Relaxed structures: AuSn

In AuSn, every Au atom was replaced by Ni or In. Each began in the structure of AuSn, and the atoms and the lattice relaxed within its symmetry.

AuSn (P63/mmc), relaxed in optB86b-vdW (VASP):
{"group": "P6_3/mmc", "cell": {"a": 4.37, "c": 5.623}, "sites": [["Au", "2a", 0, 0, 0], ["Sn", "2c", "1/3", "2/3", 0.25]]}

NiSn (P63/mmc), relaxed in optB86b-vdW (VASP):
{"group": "P6_3/mmc", "cell": {"a": 3.955, "c": 5.067}, "sites": [["Ni", "2a", 0, 0, 0], ["Sn", "2c", "1/3", "2/3", 0.25]]}

InSn (P63/mmc), relaxed in r2SCAN (our DFT code):
{"group": "P6_3/mmc", "cell": {"a": 4.533, "c": 6.512}, "sites": [["In", "2a", 0, 0, 0], ["Sn", "2c", "1/3", "2/3", 0.25]]}

InSn (P63/mmc), relaxed in optB86b-vdW (VASP):
{"group": "P6_3/mmc", "cell": {"a": 4.539, "c": 6.548}, "sites": [["In", "2a", 0, 0, 0], ["Sn", "2c", "1/3", "2/3", 0.25]]}

InSn (P63/mmc), relaxed in HSE06 (our DFT code):
{"group": "P6_3/mmc", "cell": {"a": 4.601, "c": 6.339}, "sites": [["In", "2a", 0, 0, 0], ["Sn", "2c", "1/3", "2/3", 0.25]]}

NiSn (P63/mmc), held on the lattice of AuSn, spin-polarized, relaxed in r2SCAN (our DFT code):
{"group": "P6_3/mmc", "cell": {"a": 4.357, "c": 5.595}, "sites": [["Ni", "2a", 0, 0, 0], ["Sn", "2c", "1/3", "2/3", 0.25]]}

NiSn (P63/mmc), held on the lattice of AuSn, spin-polarized, relaxed in PBEsol (our DFT code):
{"group": "P6_3/mmc", "cell": {"a": 4.336, "c": 5.54}, "sites": [["Ni", "2a", 0, 0, 0], ["Sn", "2c", "1/3", "2/3", 0.25]]}

NiSn (P63/mmc), held on the lattice of AuSn, spin-polarized, relaxed in optB86b-vdW (VASP):
{"group": "P6_3/mmc", "cell": {"a": 4.37, "c": 5.623}, "sites": [["Ni", "2a", 0, 0, 0], ["Sn", "2c", "1/3", "2/3", 0.25]]}

NiSn (P63/mmc), held on the lattice of AuSn, spin-polarized, relaxed in HSE06 (our DFT code):
{"group": "P6_3/mmc", "cell": {"a": 4.363, "c": 5.582}, "sites": [["Ni", "2a", 0, 0, 0], ["Sn", "2c", "1/3", "2/3", 0.25]]}
